Crystal record: Sr2Zn4AlSn3 (P-4m2)

This crystal was derived from Ba2Zn4AlSn3 (P-4m2) by replacing Ba by Sr.

The geometry is from r2SCAN (our DFT code, 500 eV cutoff) under symmetry constraints. Values from the hybrid HSE06 (our DFT code) and PBEsol (our DFT code) follow a separate relaxation.

Computing times, on virtual CPUs of a shared AMD EPYC server
Method | k-points | One run
r2SCAN (our DFT code) | 7×7×3 | 68 s on 1 CPU
r2SCAN (VASP) | 7×7×3 | not given
PBEsol (our DFT code) | 7×7×3 | 25 s on 1 CPU
r2SCAN (our DFT code, second run) | 7×7×3 | 39 s on 1 CPU
HSE06 (our DFT code) | 7×7×3 | 54 s on 6 CPUs
HISS+SOC (our DFT code) | 7×7×3 | 2.9 min on 16 CPUs
One run is the wall time to compute the 10-atom cell from scratch, at fixed geometry with those k-points, plus any analysis of its bands, orbitals and charges, which differs between methods.

HSE06 tends to make a metal's bands too wide and its moments too large, so a GGA is often nearer to measurement. The density of states is a broadened average over interpolated bands, and can be 20% or more from the value at the Fermi level itself.

The crystal is tetragonal (P-4m2). Its primitive cell in JSON:
{"lattice_angstrom": [[0.0, -4.4979, 0.0], [4.4979, 0.0, 0.0], [0.0, 0.0, 11.4456]], "species": ["Al", "Zn", "Zn", "Zn", "Zn", "Sn", "Sn", "Sn", "Sr", "Sr"], "fractional": [[0.5, 0.5, 0.5], [0.0, 0.0, 0.0], [0.5, 0.5, 0.0], [0.5, 0.0, 0.6336], [0.0, 0.5, 0.3664], [0.0, 0.0, 0.5], [0.5, 0.0, 0.8646], [0.0, 0.5, 0.1354], [0.5, 0.0, 0.249], [0.0, 0.5, 0.751]]}

Formation energy (eV/atom): r2SCAN gives −0.387, HSE06 gives −0.366, PBEsol gives −0.366
Volume per atom (Å³): r2SCAN gives 23.16, HSE06 gives 23.54, PBEsol gives 22.56
Density of states at E_F (states/eV per atom): r2SCAN gives 0.23, HSE06 gives 0.20, PBEsol gives 0.24
Highest phonon at Γ (cm⁻¹): HSE06 gives 217, PBEsol gives 219

It has no band gap in r2SCAN. It has none in HSE06 or HISS+SOC either.

At 0 K, PBEsol finds a vibration that is very soft or unstable, though HSE06 finds no imaginary vibration at the zone centre.